Relaxed structures: ScAlN2

In ScAlN2, every Al atom was replaced by Ga, Y or In. Each began in the structure of ScAlN2, and the atoms and the lattice relaxed within its symmetry.

ScInN2 (P4/mmm), relaxed in PBE (CP2K):
{"group": "P4/mmm", "cell": {"a": 3.262, "c": 4.665}, "sites": [["In", "1d", 0.5, 0.5, 0.5], ["N", "1b", 0, 0, 0.5], ["N", "1c", 0.5, 0.5, 0], ["Sc", "1a", 0, 0, 0]]}

ScGaN2 (P4/mmm), held on the lattice of ScAlN2, relaxed in r2SCAN (VASP):
{"group": "P4/mmm", "cell": {"a": 3.049, "c": 4.324}, "sites": [["Ga", "1d", 0.5, 0.5, 0.5], ["N", "1b", 0, 0, 0.5], ["N", "1c", 0.5, 0.5, 0], ["Sc", "1a", 0, 0, 0]]}
